Relaxed structures: In4AlAsSb4

In In4AlAsSb4, one Sb atom in 12 (site 2 of 4) was replaced by P, Ge or Sn. All runs used one cell of 30 atoms, in which the atoms and the lattice relaxed.

In4AlAsSb4 (Imm2), relaxed in r2SCAN:
{"group": "Imm2", "cell": {"a": 4.516, "b": 4.516, "c": 31.97}, "sites": [["Al", "2b", 0, 0.5, 0.3972], ["As", "2a", 0, 0, 0.2524], ["In", "2b", 0, 0.5, 0.2066], ["In", "2b", 0, 0.5, 0.6016], ["In", "2b", 0, 0.5, 0.7981], ["In", "2b", 0, 0.5, 0.9965], ["Sb", "2a", 0, 0, 0.049], ["Sb", "2a", 0, 0, 0.4435], ["Sb", "2a", 0, 0, 0.6541], ["Sb", "2a", 0, 0, 0.8511]]}

In4AlAsSb4 (Imm2), relaxed in PBEsol:
{"group": "Imm2", "cell": {"a": 4.494, "b": 4.496, "c": 31.824}, "sites": [["Al", "2a", 0, 0, 0.6028], ["As", "2b", 0, 0.5, 0.7477], ["In", "2a", 0, 0, 0.0035], ["In", "2a", 0, 0, 0.2019], ["In", "2a", 0, 0, 0.3984], ["In", "2a", 0, 0, 0.7934], ["Sb", "2b", 0, 0.5, 0.149], ["Sb", "2b", 0, 0.5, 0.346], ["Sb", "2b", 0, 0.5, 0.5564], ["Sb", "2b", 0, 0.5, 0.951]]}

In4AlAsSb4 (started in Imm2), relaxed in revPBE0+SOC:
{"group": "C2", "cell": {"a": 6.404, "b": 32.084, "c": 4.529, "beta": 134.99}, "sites": [["Al", "2b", 0, 0.3973, 0.5], ["As", "2a", 0, 0.2524, 0], ["In", "2b", 0, 0.2064, 0.5], ["In", "2b", 0, 0.6015, 0.5], ["In", "2b", 0, 0.7983, 0.5], ["In", "2b", 0, 0.9965, 0.5], ["Sb", "2a", 0, 0.049, 0], ["Sb", "2a", 0, 0.4436, 0], ["Sb", "2a", 0, 0.6539, 0], ["Sb", "2a", 0, 0.8511, 0]]}

P substituting for Sb (site 2 of 4) in In4AlAsSb4 (Imm2), 1 in 12, relaxed in r2SCAN:
30
Lattice="4.4861 4.4851 0 4.4859 -8.97 0 2.243 2.2425 -15.8644" pbc="T T T"
Sb 9.004 -2.29 -14.259
Sb 4.454 -2.195 -14.259
Sb 4.486 2.243 -14.208
In 8.972 0 -12.659
In 4.323 0.004 -12.496
In 4.649 4.481 -12.496
Sb 6.755 -4.51 -10.986
Sb 6.703 0.025 -10.986
P 6.729 4.485 -10.951
In 2.242 2.112 -9.437
In 6.73 2.373 -9.437
In 6.729 -2.242 -9.315
As 4.486 2.243 -7.952
As 9 -2.271 -7.911
As 4.458 -2.213 -7.911
In 4.486 -4.485 -6.47
In 4.5 0.022 -6.443
In 4.472 4.463 -6.443
Sb 6.718 -4.481 -4.749
Sb 2.243 0 -4.747
Sb 6.74 -0.004 -4.749
Al 6.725 -6.721 -3.261
Al 2.247 -2.249 -3.261
Al 6.729 -2.242 -3.265
Sb 4.48 -6.714 -1.774
Sb 4.491 -2.256 -1.774
Sb 4.486 2.243 -1.769
In 0.026 0.02 -0.077
In 4.46 -0.02 -0.077
In 4.486 -4.485 -0.047

P substituting for Sb (site 2 of 4) in In4AlAsSb4 (Imm2), 1 in 12, relaxed in PBEsol:
30
Lattice="4.4671 4.4634 0 4.4659 -8.9257 0 2.2336 2.2317 -15.7938" pbc="T T T"
Sb 8.967 -2.282 -14.195
Sb 4.433 -2.18 -14.195
Sb 4.467 2.232 -14.142
In 8.933 0.001 -12.606
In 4.302 0.005 -12.435
In 4.632 4.459 -12.435
Sb 6.724 -4.487 -10.94
Sb 6.675 0.025 -10.94
P 6.7 4.464 -10.902
In 2.233 2.101 -9.397
In 6.701 2.363 -9.397
In 6.7 -2.231 -9.273
As 8.963 -2.26 -7.878
As 4.437 -2.202 -7.878
As 4.467 2.232 -7.921
In 4.466 -4.463 -6.445
In 4.481 0.024 -6.416
In 4.453 4.44 -6.416
Sb 6.688 -4.459 -4.732
Sb 2.233 0 -4.729
Sb 6.712 -0.003 -4.732
Al 6.695 -6.687 -3.245
Al 2.238 -2.238 -3.245
Al 6.7 -2.231 -3.249
Sb 4.46 -6.679 -1.762
Sb 4.472 -2.246 -1.762
Sb 4.467 2.232 -1.757
In 0.028 0.02 -0.074
In 4.439 -0.02 -0.074
In 4.466 -4.463 -0.042

P substituting for Sb (site 2 of 4) in In4AlAsSb4 (Imm2), 1 in 12, relaxed in revPBE0+SOC:
30
Lattice="4.4995 4.499 0 4.4965 -8.995 0 2.2497 2.2495 -15.9194" pbc="T T T"
Sb 9.027 -2.291 -14.309
Sb 4.467 -2.204 -14.309
Sb 4.499 2.25 -14.261
In 8.997 0.002 -12.702
In 4.337 0.005 -12.545
In 4.661 4.495 -12.545
Sb 6.774 -4.522 -11.027
Sb 6.72 0.027 -11.027
P 6.749 4.499 -10.995
In 2.25 2.119 -9.474
In 6.748 2.381 -9.474
In 6.747 -2.248 -9.353
As 4.499 2.25 -7.978
As 9.024 -2.275 -7.939
As 4.471 -2.22 -7.939
In 4.497 -4.497 -6.486
In 4.513 0.022 -6.462
In 4.485 4.478 -6.462
Sb 6.736 -4.493 -4.762
Sb 2.249 0 -4.762
Sb 6.758 -0.002 -4.762
Al 6.743 -6.741 -3.27
Al 2.252 -2.254 -3.27
Al 6.747 -2.248 -3.273
Sb 4.492 -6.733 -1.777
Sb 4.503 -2.261 -1.777
Sb 4.499 2.25 -1.772
In 0.024 0.019 -0.076
In 4.475 -0.018 -0.076
In 4.497 -4.497 -0.049

P substituting for Sb (site 2 of 4) in In4AlAsSb4 (Imm2), 1 in 12, relaxed in HSE06:
30
Lattice="4.4815 4.4809 0 4.4793 -8.9598 0 2.2407 2.2405 -15.8499" pbc="T T T"
Sb 8.992 -2.284 -14.246
Sb 4.449 -2.194 -14.246
Sb 4.481 2.241 -14.197
In 8.962 0.001 -12.648
In 4.319 0.005 -12.489
In 4.643 4.477 -12.489
Sb 6.747 -4.504 -10.979
Sb 6.694 0.026 -10.979
P 6.722 4.481 -10.946
In 2.24 2.111 -9.432
In 6.722 2.371 -9.432
In 6.721 -2.239 -9.311
As 8.989 -2.267 -7.904
As 4.453 -2.211 -7.904
As 4.481 2.241 -7.944
In 4.48 -4.48 -6.459
In 4.495 0.022 -6.434
In 4.467 4.459 -6.434
Sb 6.71 -4.476 -4.742
Sb 2.24 0 -4.742
Sb 6.732 -0.002 -4.742
Al 6.716 -6.714 -3.256
Al 2.244 -2.245 -3.256
Al 6.721 -2.239 -3.259
Sb 4.475 -6.706 -1.769
Sb 4.485 -2.253 -1.769
Sb 4.481 2.241 -1.765
In 0.025 0.019 -0.076
In 4.456 -0.018 -0.076
In 4.48 -4.48 -0.048

Ge substituting for Sb (site 2 of 4) in In4AlAsSb4 (Imm2), 1 in 12, relaxed in r2SCAN:
30
Lattice="4.5046 4.4611 0 4.5087 -8.9263 0 2.2523 2.2306 -15.9896" pbc="T T T"
Sb 9.015 -2.277 -14.402
Sb 4.504 -2.19 -14.402
Sb 4.505 2.23 -14.372
In 9.012 -0.003 -12.735
In 4.363 0.007 -12.599
In 4.648 4.452 -12.599
Sb 6.776 -4.485 -11.081
Sb 6.743 0.018 -11.081
Ge 6.758 4.46 -11.06
In 2.254 2.102 -9.471
In 6.757 2.358 -9.471
In 6.76 -2.233 -9.374
As 4.489 -2.226 -7.953
As 9.03 -2.241 -7.953
As 4.505 2.23 -7.979
In 4.507 -4.464 -6.487
In 4.516 0.012 -6.488
In 4.495 4.448 -6.488
Sb 6.757 -4.466 -4.781
Sb 2.253 -0.001 -4.788
Sb 6.762 -0.001 -4.781
Al 2.253 -2.23 -3.289
Al 6.76 -2.233 -3.293
Al 2.253 2.228 -3.289
Sb 4.506 -6.696 -1.807
Sb 4.509 -2.232 -1.807
Sb 4.505 2.23 -1.8
In 4.507 -4.464 -0.084
In 4.494 -0.008 -0.074
In 4.516 4.468 -0.074

Ge substituting for Sb (site 2 of 4) in In4AlAsSb4 (Imm2), 1 in 12, relaxed in PBEsol:
30
Lattice="4.4841 4.4408 0 4.4871 -8.8847 0 2.2421 2.2204 -15.9048" pbc="T T T"
Sb 8.972 -2.269 -14.323
Sb 4.484 -2.176 -14.323
Sb 4.485 2.22 -14.292
In 8.97 -0.002 -12.673
In 4.345 0.009 -12.533
In 4.624 4.431 -12.533
Sb 6.743 -4.464 -11.025
Sb 6.714 0.02 -11.025
Ge 6.727 4.44 -11
In 2.243 2.096 -9.421
In 6.727 2.344 -9.421
In 6.728 -2.222 -9.329
As 4.468 -2.216 -7.915
As 8.989 -2.229 -7.915
As 4.485 2.22 -7.941
In 4.486 -4.443 -6.454
In 4.494 0.012 -6.455
In 4.475 4.428 -6.455
Sb 6.726 -4.445 -4.758
Sb 2.243 -0.001 -4.767
Sb 6.731 0.001 -4.758
Al 2.241 -2.219 -3.269
Al 6.728 -2.222 -3.273
Al 2.244 2.218 -3.269
Sb 4.484 -6.665 -1.792
Sb 4.488 -2.221 -1.792
Sb 4.485 2.22 -1.783
In 4.486 -4.443 -0.082
In 0.011 0.007 -0.07
In 4.474 -0.008 -0.07

Ge substituting for Sb (site 2 of 4) in In4AlAsSb4 (Imm2), 1 in 12, relaxed in HSE06:
30
Lattice="4.4924 4.4703 0 4.4866 -8.9347 0 2.2462 2.2352 -15.9864" pbc="T T T"
Sb 8.983 -2.27 -14.395
Sb 4.487 -2.192 -14.395
Sb 4.491 2.236 -14.368
In 8.981 0.004 -12.741
In 4.351 0.012 -12.613
In 4.631 4.46 -12.613
Sb 6.749 -4.484 -11.077
Sb 6.72 0.022 -11.077
Ge 6.738 4.471 -11.053
In 2.25 2.112 -9.474
In 6.733 2.36 -9.474
In 6.735 -2.231 -9.381
As 4.491 2.236 -7.971
As 4.472 -2.226 -7.949
As 8.997 -2.236 -7.949
In 4.489 -4.466 -6.484
In 4.499 0.013 -6.485
In 4.484 4.459 -6.485
Sb 6.731 -4.467 -4.774
Sb 2.245 0.001 -4.781
Sb 6.738 0.004 -4.774
Al 2.243 -2.231 -3.287
Al 6.735 -2.231 -3.291
Al 2.248 2.233 -3.287
Sb 4.486 -6.701 -1.8
Sb 4.491 -2.232 -1.8
Sb 4.491 2.236 -1.793
In 4.489 -4.466 -0.088
In 4.48 -0.005 -0.08
In 4.503 4.477 -0.08

Sn substituting for Sb (site 2 of 4) in In4AlAsSb4 (Imm2), 1 in 12, relaxed in r2SCAN:
30
Lattice="4.519 4.4808 0 4.5211 -8.9637 0 2.2595 2.2404 -16.0986" pbc="T T T"
Sb 4.539 -2.234 -14.534
Sb 9.021 -2.249 -14.534
Sb 4.519 2.24 -14.538
In 4.489 0.005 -12.804
In 9.039 -0.001 -12.822
In 4.55 4.476 -12.804
Sb 6.78 -4.499 -11.151
Sb 6.78 0.015 -11.151
Sn 6.779 4.48 -11.166
In 6.78 -2.242 -9.439
In 2.26 2.191 -9.433
In 6.779 2.29 -9.433
As 4.525 -2.251 -7.968
As 9.034 -2.232 -7.968
As 4.519 2.24 -7.961
In 4.52 -4.482 -6.484
In 9.037 -4.479 -6.495
In 4.523 -0.004 -6.495
Sb 6.782 -4.486 -4.793
Sb 2.26 0 -4.803
Sb 6.778 0.003 -4.793
Al 2.255 -2.235 -3.309
Al 6.78 -2.242 -3.31
Al 2.264 2.234 -3.309
Sb 4.522 -6.732 -1.832
Sb 4.519 -2.233 -1.832
Sb 4.519 2.24 -1.824
In 4.52 -4.482 -0.134
In 9.034 -4.485 -0.105
In 4.526 0.002 -0.105

Sn substituting for Sb (site 2 of 4) in In4AlAsSb4 (Imm2), 1 in 12, relaxed in PBEsol:
30
Lattice="4.4957 4.4628 0 4.496 -8.9257 0 2.2479 2.2314 -16.0127" pbc="T T T"
Sb 4.516 -2.222 -14.452
Sb 8.972 -2.241 -14.452
Sb 4.496 2.231 -14.456
In 8.992 0 -12.754
In 4.466 0.006 -12.736
In 4.526 4.456 -12.736
Sb 6.745 -4.479 -11.091
Sb 6.743 0.016 -11.091
Sn 6.744 4.463 -11.101
In 6.744 -2.232 -9.394
In 2.248 2.185 -9.387
In 6.744 2.278 -9.387
As 4.501 -2.242 -7.929
As 8.987 -2.221 -7.929
As 4.496 2.231 -7.923
In 4.496 -4.463 -6.451
In 8.989 -4.459 -6.466
In 4.498 -0.004 -6.466
Sb 6.747 -4.467 -4.77
Sb 2.248 0 -4.78
Sb 6.741 0.004 -4.77
Al 2.242 -2.225 -3.29
Al 6.744 -2.232 -3.293
Al 2.254 2.225 -3.29
Sb 4.497 -6.704 -1.817
Sb 4.494 -2.222 -1.817
Sb 4.496 2.231 -1.807
In 4.496 -4.463 -0.133
In 8.984 -4.465 -0.101
In 4.504 0.002 -0.101

Sn substituting for Sb (site 2 of 4) in In4AlAsSb4 (Imm2), 1 in 12, relaxed in HSE06:
30
Lattice="4.4959 4.4941 0 4.4866 -8.9789 0 2.2479 2.2471 -16.1221" pbc="T T T"
Sb 4.494 2.249 -14.56
Sb 4.507 -2.238 -14.547
Sb 8.968 -2.243 -14.547
In 4.458 0.011 -12.846
In 8.986 0.006 -12.848
In 4.53 4.486 -12.846
Sb 6.743 -4.495 -11.158
Sb 6.732 0.014 -11.158
Sn 6.742 4.496 -11.159
In 6.738 -2.241 -9.454
In 2.253 2.205 -9.455
In 6.736 2.292 -9.455
As 4.494 -2.254 -7.975
As 8.982 -2.228 -7.975
As 4.494 2.249 -7.965
In 4.49 -4.488 -6.491
In 8.982 -4.48 -6.505
In 4.493 -0.001 -6.505
Sb 6.739 -4.49 -4.795
Sb 2.246 0.002 -4.802
Sb 6.736 0.008 -4.795
Al 2.239 -2.239 -3.316
Al 6.738 -2.241 -3.319
Al 2.253 2.242 -3.316
Sb 4.489 -6.739 -1.83
Sb 4.49 -2.237 -1.83
Sb 4.494 2.249 -1.821
In 4.49 -4.488 -0.14
In 8.974 -4.484 -0.119
In 4.502 0.003 -0.119
